Crystal record: Ga2TeSe (Pbcm)

This crystal was modelled from Ga2TeSe (Fmmm; itself made from InTe by substitution) by rearranging the Se and Te atoms into a pattern of space group Pbcm.

Method
PBE: plane-wave DFT (GPAW), gave the structure
HSE06@PBE: hybrid DFT (GPAW), at the PBE geometry
PET-MAD-S 1.6: machine-learned potential, relaxed for itself

Computing times, on virtual CPUs of a shared server
Method | k-points | One run
PBE (GPAW) | 4×3×3 | 1.8 min on 2 CPUs
HSE06@PBE (GPAW) | 2×2×2 | 2.1 min on 4 CPUs
PET-MAD-S 1.6 | n/a | under 1 s on 1 CPU
One run is the wall time to compute the 16-atom cell from scratch, at fixed geometry with those k-points, plus any analysis of its bands, orbitals and charges, which differs between methods.

A machine-learned potential finds that this structure, once disturbed, distorts and gains at least 12 meV per atom. Spin-orbit coupling is left out of the properties listed below, though the crystal holds Te.

Structure
The crystal is orthorhombic, Pbcm (No. 57), with a = 7.994 Å, b = 8.101 Å, c = 6.534 Å. Its sites are Ga 4c (0.240, 3/4, 0), 4c (0.237, 1/4, 0); Se 4d (0.071, 0.411, 1/4); Te 4d (0.424, 0.066, 1/4).

Properties
Band gap (eV): PBE gives 0.19, HSE06@PBE gives 0.66
Formation energy (eV/atom): PBE gives −0.336, PET-MAD-S 1.6 gives −0.355
Volume per atom (Å³): PBE gives 26.45, PET-MAD-S 1.6 gives 26.65

The PBE gap is so narrow that the bands may be crossed or inverted.

Stability
At 0 K, PET-MAD-S 1.6 finds it unstable, with imaginary vibration at the zone centre (down to 47i cm⁻¹). In PBE another ordering, of space group P4/mbm, lies 4 meV/atom lower.